Relaxed structures: In2Ga3AlAs6

Biaxial strain was applied to In2Ga3AlAs6 in the (001) plane. Positive strain is tensile. Indices refer to the conventional cell of the ordered crystal (Cm). The atoms and the rest of the lattice relaxed, so that the only stress is the imposed one.

In2Ga3AlAs6 (Cm), +0.5% biaxial strain in the (001) plane, relaxed in PBEsol:
{"group": "Cm", "cell": {"a": 15.313, "b": 4.112, "c": 9.749, "beta": 105.97}, "sites": [["Al", "2a", 0.2245, 0.5, 0.9425], ["As", "2a", 0.0978, 0.5, 0.0552], ["As", "2a", 0.146, 0.5, 0.6833], ["As", "2a", 0.2695, 0, 0.3955], ["As", "2a", 0.3209, 0, 0.011], ["As", "2a", 0.4354, 0.5, 0.7479], ["As", "2a", 0.481, 0.5, 0.354], ["Ga", "2a", 0.0523, 0, 0.6165], ["Ga", "2a", 0.3898, 0, 0.2746], ["Ga", "2a", 0.4457, 0, 0.891], ["In", "2a", 0.1083, 0, 0.2206], ["In", "2a", 0.2778, 0.5, 0.5587]]}

In2Ga3AlAs6 (Cm), +1% biaxial strain in the (001) plane, relaxed in PBEsol:
{"group": "Cm", "cell": {"a": 15.389, "b": 4.132, "c": 9.712, "beta": 106.04}, "sites": [["Al", "2a", 0.2243, 0.5, 0.9424], ["As", "2a", 0.0981, 0.5, 0.0557], ["As", "2a", 0.1457, 0.5, 0.6824], ["As", "2a", 0.2697, 0, 0.3961], ["As", "2a", 0.3205, 0, 0.01], ["As", "2a", 0.4357, 0.5, 0.7484], ["As", "2a", 0.4806, 0.5, 0.353], ["Ga", "2a", 0.0523, 0, 0.6164], ["Ga", "2a", 0.3896, 0, 0.2745], ["Ga", "2a", 0.446, 0, 0.8915], ["In", "2a", 0.1086, 0, 0.2211], ["In", "2a", 0.2781, 0.5, 0.5593]]}

In2Ga3AlAs6 (Cm), +1.5% biaxial strain in the (001) plane, relaxed in PBEsol:
{"group": "Cm", "cell": {"a": 15.465, "b": 4.152, "c": 9.677, "beta": 106.11}, "sites": [["Al", "2a", 0.2242, 0.5, 0.9423], ["As", "2a", 0.0983, 0.5, 0.0563], ["As", "2a", 0.1453, 0.5, 0.6815], ["As", "2a", 0.27, 0, 0.3967], ["As", "2a", 0.32, 0, 0.0091], ["As", "2a", 0.436, 0.5, 0.7489], ["As", "2a", 0.4802, 0.5, 0.3522], ["Ga", "2a", 0.0523, 0, 0.6164], ["Ga", "2a", 0.3895, 0, 0.2745], ["Ga", "2a", 0.4462, 0, 0.8919], ["In", "2a", 0.1088, 0, 0.2216], ["In", "2a", 0.2783, 0.5, 0.5597]]}

In2Ga3AlAs6 (Cm), +1.5% biaxial strain in the (001) plane, other dimensions held, relaxed in PBEsol:
{"group": "Cm", "cell": {"a": 15.465, "b": 4.152, "c": 9.796, "beta": 106.11}, "sites": [["Al", "2a", 0.2242, 0.5, 0.9424], ["As", "2a", 0.0979, 0.5, 0.0557], ["As", "2a", 0.146, 0.5, 0.6827], ["As", "2a", 0.2696, 0, 0.3961], ["As", "2a", 0.3205, 0, 0.0105], ["As", "2a", 0.4357, 0.5, 0.7481], ["As", "2a", 0.4809, 0.5, 0.3532], ["Ga", "2a", 0.0524, 0, 0.6165], ["Ga", "2a", 0.3895, 0, 0.2748], ["Ga", "2a", 0.4458, 0, 0.8912], ["In", "2a", 0.1085, 0, 0.2207], ["In", "2a", 0.2781, 0.5, 0.5589]]}
